Relaxed structures: Cd2GeAs4

In Cd2GeAs4, one Ge atom in 4 was replaced by In or Pb. All runs used one cell of 28 atoms, in which the atoms and the lattice relaxed.

Cd2GeAs4 (Pnma), relaxed in r2SCAN+rVV10:
{"group": "Pnma", "cell": {"a": 7.226, "b": 7.437, "c": 12.678}, "sites": [["As", "4c", 0.0943, 0.25, 0.9604], ["As", "4c", 0.1139, 0.25, 0.422], ["As", "8d", 0.0449, 0.5122, 0.6751], ["Cd", "8d", 0.093, 0.0241, 0.1295], ["Ge", "4c", 0.0796, 0.75, 0.4176]]}

In substituting for Ge in Cd2GeAs4 (Pnma), 1 in 4, relaxed in r2SCAN:
28
Lattice="7.2761 0 -0.0602 0 7.5654 0 -0.1044 0 12.7851" pbc="T T T"
As 6.573 5.674 0.423
Ge 4.19 5.674 0.966
As 4.493 1.891 1.137
Cd 0.615 0.164 1.687
Cd 0.615 3.618 1.687
As 3.305 0.06 2.221
As 3.305 3.723 2.221
As 6.929 0.071 4.123
As 6.929 3.712 4.123
Cd 4.288 0.111 4.705
Cd 4.288 3.672 4.705
As 0.761 1.891 5.4
Ge 0.546 5.674 5.384
As 2.904 5.674 5.927
As 4.274 1.891 6.772
Ge 6.63 1.891 7.38
As 6.425 5.674 7.366
Cd 2.91 3.935 7.998
Cd 2.91 7.413 7.998
As 0.275 3.852 8.632
As 0.275 7.496 8.632
As 3.923 3.941 10.425
As 3.923 7.407 10.425
Cd 6.499 3.936 11.067
Cd 6.499 7.412 11.067
As 2.757 5.674 11.627
In 2.927 1.891 11.665
As 0.435 1.891 12.387

In substituting for Ge in Cd2GeAs4 (Pnma), 1 in 4, relaxed in PBEsol:
28
Lattice="7.1379 0 -0.0631 0 7.516 0 -0.108 0 12.7264" pbc="T T T"
As 6.486 5.637 0.482
Ge 4.085 5.637 0.976
As 4.482 1.879 1.114
Cd 0.568 0.246 1.679
Cd 0.568 3.512 1.679
As 3.22 0.095 2.205
As 3.22 3.663 2.205
As 6.786 0.107 4.102
As 6.786 3.651 4.102
Cd 4.175 0.174 4.671
Cd 4.175 3.584 4.671
Ge 0.515 5.637 5.343
As 0.805 1.879 5.407
As 2.884 5.637 5.855
As 4.143 1.879 6.779
As 6.231 5.637 7.307
Ge 6.507 1.879 7.367
Cd 2.871 3.967 7.96
Cd 2.871 7.307 7.96
As 0.271 3.863 8.595
As 0.271 7.411 8.595
As 3.864 3.947 10.374
As 3.864 7.327 10.374
Cd 6.416 3.995 11.019
Cd 6.416 7.279 11.019
In 2.905 1.879 11.602
As 2.636 5.637 11.585
As 0.398 1.879 12.257

Pb substituting for Ge in Cd2GeAs4 (Pnma), 1 in 4, relaxed in r2SCAN:
28
Lattice="7.3189 0 -0.0388 0 7.5873 0 -0.0681 0 12.7859" pbc="T T T"
As 6.628 5.69 0.481
Ge 4.244 5.69 0.994
As 4.525 1.897 1.164
Cd 0.662 0.14 1.708
Cd 0.662 3.654 1.708
As 3.318 0.051 2.237
As 3.318 3.743 2.237
As 6.971 0.077 4.157
As 6.971 3.717 4.157
Cd 4.333 0.132 4.727
Cd 4.333 3.662 4.727
As 0.763 1.897 5.418
Ge 0.565 5.69 5.369
As 2.933 5.69 5.884
As 4.307 1.897 6.826
Ge 6.671 1.897 7.408
As 6.498 5.69 7.374
Cd 2.916 3.955 7.966
Cd 2.916 7.426 7.966
As 0.297 3.863 8.62
As 0.297 7.518 8.62
As 4.011 4.012 10.397
As 4.011 7.369 10.397
Cd 6.6 4.006 11.083
Cd 6.6 7.375 11.083
Pb 2.962 1.897 11.673
As 2.825 5.69 11.678
As 0.373 1.897 12.403

Pb substituting for Ge in Cd2GeAs4 (Pnma), 1 in 4, relaxed in PBEsol:
28
Lattice="7.193 0 -0.0332 0 7.5495 0 -0.0576 0 12.6982" pbc="T T T"
As 6.552 5.662 0.533
Ge 4.157 5.662 1.009
As 4.509 1.887 1.125
Cd 0.635 0.205 1.696
Cd 0.635 3.57 1.696
As 3.257 0.087 2.225
As 3.257 3.688 2.225
As 6.844 0.111 4.133
As 6.844 3.663 4.133
Cd 4.237 0.203 4.7
Cd 4.237 3.571 4.7
Ge 0.541 5.662 5.315
As 0.812 1.887 5.407
As 2.924 5.662 5.786
As 4.197 1.887 6.837
As 6.33 5.662 7.315
Ge 6.572 1.887 7.388
Cd 2.89 4.001 7.905
Cd 2.89 7.323 7.905
As 0.307 3.876 8.568
As 0.307 7.448 8.568
As 3.961 4.032 10.323
As 3.961 7.292 10.323
Cd 6.525 4.052 11.021
Cd 6.525 7.272 11.021
Pb 2.933 1.887 11.562
As 2.721 5.662 11.623
As 0.335 1.887 12.271

Pb substituting for Ge in Cd2GeAs4 (Pnma), 1 in 4, relaxed in r2SCAN+rVV10:
28
Lattice="7.2491 0 -0.0372 0 7.5478 0 -0.0651 0 12.7282" pbc="T T T"
As 6.567 5.661 0.512
Ge 4.188 5.661 1.004
As 4.508 1.887 1.148
Cd 0.643 0.173 1.698
Cd 0.643 3.601 1.698
As 3.279 0.067 2.229
As 3.279 3.707 2.229
As 6.896 0.091 4.137
As 6.896 3.683 4.137
Cd 4.275 0.165 4.709
Cd 4.275 3.609 4.709
Ge 0.544 5.661 5.331
As 0.781 1.887 5.401
As 2.909 5.661 5.825
As 4.263 1.887 6.829
As 6.412 5.661 7.337
Ge 6.622 1.887 7.392
Cd 2.903 3.965 7.926
Cd 2.903 7.356 7.926
As 0.304 3.858 8.586
As 0.304 7.464 8.586
As 3.984 4.011 10.347
As 3.984 7.311 10.347
Cd 6.559 4.021 11.041
Cd 6.559 7.301 11.041
Pb 2.953 1.887 11.601
As 2.771 5.661 11.635
As 0.37 1.887 12.314
